Relaxed structures: Y3Sb2S

Films of Y3Sb2S were cut with (10-10) or (11-20) faces. Each has the bulk's composition, and bare surfaces. Indices refer to the conventional cell of the ordered crystal (P-3m1). On the cubic axes of the simpler crystal in which S and Sb aren't told apart, (10-10) is of the type {211} and (11-20) is of the type {110}. The in-plane lattice was held at the bulk's, and all atoms relaxed.

Y3Sb2S (P-3m1), relaxed in PBEsol:
{"group": "P-3m1", "cell": {"a": 4.17, "c": 10.246}, "sites": [["S", "1b", 0, 0, 0.5], ["Sb", "2d", "1/3", "2/3", 0.8221], ["Y", "1a", 0, 0, 0], ["Y", "2d", "1/3", "2/3", 0.3551]]}

Y3Sb2S (P-3m1), relaxed in r2SCAN+D3(BJ):
{"group": "P-3m1", "cell": {"a": 4.213, "c": 10.303}, "sites": [["S", "1b", 0, 0, 0.5], ["Sb", "2d", "1/3", "2/3", 0.8224], ["Y", "1a", 0, 0, 0], ["Y", "2d", "1/3", "2/3", 0.3527]]}

The (10-10) surface of Y3Sb2S (P-3m1), 14.4 Å film, relaxed in r2SCAN:
24
Lattice="4.2379 0 0 0 10.3577 0 0 0 26.2363" pbc="T T F"
Sb 0 7.861 6.284
Y 0 4.667 6.691
Y 2.119 9.845 7.4
S 2.119 5.283 8.11
Sb 0 1.81 8.292
Y 0 6.803 9.183
Y 2.119 3.442 10.037
Sb 2.119 8.661 10.141
Y 0 0.133 11.19
S 0 5.101 11.352
Y 2.119 6.708 12.535
Sb 2.119 1.788 12.573
Y 0 3.649 13.701
Sb 0 8.57 13.664
S 2.119 5.257 14.885
Y 2.119 10.225 15.047
Sb 0 1.697 16.096
Y 0 6.916 16.2
Y 2.119 3.555 17.053
Sb 2.119 8.548 17.944
S 0 5.074 18.126
Y 0 0.513 18.836
Y 2.119 5.69 19.545
Sb 2.119 2.497 19.952

The (10-10) surface of Y3Sb2S (P-3m1), 14.4 Å film, relaxed in PBEsol:
24
Lattice="4.1703 0 0 0 10.2456 0 0 0 26.2363" pbc="T T F"
Sb 0 7.761 6.363
Y 0 4.545 6.792
Y 2.085 9.784 7.514
S 2.085 5.246 8.164
Sb 0 1.797 8.381
Y 0 6.71 9.259
Y 2.085 3.477 10.153
Sb 2.085 8.575 10.197
Y 0 0.178 11.205
S 0 5.041 11.374
Y 2.085 6.595 12.533
Sb 2.085 1.763 12.627
Sb 0 8.483 13.61
Y 0 3.65 13.703
S 2.085 5.204 14.862
Y 2.085 10.068 15.032
Sb 0 1.671 16.04
Y 0 6.769 16.083
Y 2.085 3.536 16.978
Sb 2.085 8.449 17.855
S 0 5 18.073
Y 0 0.461 18.723
Y 2.085 5.701 19.444
Sb 2.085 2.485 19.873

The (10-10) surface of Y3Sb2S (P-3m1), 14.4 Å film, relaxed in r2SCAN+D3(BJ):
24
Lattice="4.2138 0 0 0 10.3014 0 0 0 26.2363" pbc="T T F"
Sb 0 7.814 6.295
Y 0 4.619 6.705
Y 2.107 9.809 7.424
S 2.107 5.251 8.125
Sb 0 1.8 8.32
Y 0 6.762 9.194
Y 2.107 3.437 10.072
Sb 2.107 8.616 10.152
Y 0 0.142 11.196
S 0 5.07 11.356
Y 2.107 6.663 12.53
Sb 2.107 1.777 12.589
Sb 0 8.524 13.648
Y 0 3.638 13.706
S 2.107 5.232 14.88
Y 2.107 10.16 15.041
Sb 0 1.685 16.084
Y 0 6.864 16.164
Y 2.107 3.539 17.042
Sb 2.107 8.501 17.917
S 0 5.051 18.111
Y 0 0.493 18.812
Y 2.107 5.683 19.531
Sb 2.107 2.487 19.941

The (11-20) surface of Y3Sb2S (P-3m1), 12.5 Å film, relaxed in r2SCAN:
36
Lattice="10.3577 0 0 0 7.3403 0 0 0 23.4209" pbc="T T F"
Sb 1.962 1.208 6.127
Sb 8.396 6.132 6.127
Y 0 3.67 6.503
Y 6.598 1.198 6.732
S 5.179 3.67 6.705
Y 3.76 6.142 6.732
Y 0 0 8.296
Y 3.581 2.421 8.537
Sb 8.559 2.457 8.514
Sb 1.799 4.883 8.514
Y 6.777 4.919 8.537
S 5.179 0 8.71
Sb 1.771 1.182 10.607
S 5.179 3.67 10.639
Sb 8.587 6.159 10.607
Y 6.721 1.234 10.713
Y 0 3.67 10.689
Y 3.636 6.106 10.713
Y 0 0 12.732
Y 3.636 2.436 12.708
Y 6.721 4.904 12.708
S 5.179 0 12.782
Sb 8.587 2.488 12.814
Sb 1.771 4.852 12.814
S 5.179 3.67 14.711
Sb 1.799 1.213 14.907
Y 6.777 1.249 14.884
Y 3.581 6.091 14.884
Sb 8.559 6.127 14.907
Y 0 3.67 15.125
S 5.179 0 16.716
Y 3.76 2.472 16.689
Y 6.598 4.868 16.689
Y 0 0 16.918
Sb 8.396 2.462 17.293
Sb 1.962 4.878 17.293

The (11-20) surface of Y3Sb2S (P-3m1), 12.5 Å film, relaxed in PBEsol:
36
Lattice="10.2456 0 0 0 7.2232 0 0 0 23.4209" pbc="T T F"
Sb 1.956 1.182 6.203
Sb 8.289 6.041 6.203
Y 0 3.612 6.572
S 5.123 3.612 6.746
Y 6.511 1.202 6.806
Y 3.735 6.021 6.806
Y 0 0 8.348
Y 3.578 2.379 8.617
Sb 8.463 2.425 8.57
Sb 1.783 4.798 8.57
Y 6.668 4.844 8.617
S 5.123 0 8.75
Sb 1.744 1.153 10.62
Sb 8.501 6.07 10.62
Y 6.626 1.223 10.74
Y 0 3.612 10.7
S 5.123 3.612 10.651
Y 3.62 6 10.74
Y 0 0 12.721
Y 3.62 2.389 12.681
Y 6.626 4.834 12.681
S 5.123 0 12.77
Sb 8.501 2.458 12.801
Sb 1.744 4.765 12.801
S 5.123 3.612 14.671
Y 6.668 1.233 14.804
Y 3.578 5.99 14.804
Sb 1.783 1.187 14.851
Sb 8.463 6.036 14.851
Y 0 3.612 15.073
Y 3.735 2.409 16.615
Y 6.511 4.814 16.615
S 5.123 0 16.675
Y 0 0 16.849
Sb 8.289 2.43 17.218
Sb 1.956 4.794 17.218

The (11-20) surface of Y3Sb2S (P-3m1), 12.5 Å film, relaxed in r2SCAN+D3(BJ):
36
Lattice="10.3014 0 0 0 7.2986 0 0 0 23.4209" pbc="T T F"
Sb 1.955 1.2 6.137
Sb 8.347 6.099 6.137
Y 0 3.649 6.512
Y 6.559 1.199 6.74
S 5.151 3.649 6.71
Y 3.743 6.1 6.74
Y 0 0 8.31
Sb 8.511 2.445 8.528
Sb 1.79 4.854 8.528
Y 3.567 2.403 8.555
Y 6.735 4.895 8.555
S 5.151 0 8.718
Sb 1.759 1.172 10.611
S 5.151 3.649 10.641
Sb 8.542 6.126 10.611
Y 6.681 1.23 10.719
Y 0 3.649 10.69
Y 3.62 6.068 10.719
Y 0 0 12.731
Y 3.62 2.419 12.702
Y 6.681 4.88 12.702
S 5.151 0 12.78
Sb 8.542 2.477 12.809
Sb 1.759 4.821 12.809
S 5.151 3.649 14.703
Sb 1.79 1.204 14.893
Y 6.735 1.246 14.866
Y 3.567 6.053 14.866
Sb 8.511 6.094 14.893
Y 0 3.649 15.111
S 5.151 0 16.711
Y 3.743 2.45 16.681
Y 6.559 4.848 16.681
Y 0 0 16.909
Sb 8.347 2.45 17.284
Sb 1.955 4.849 17.284
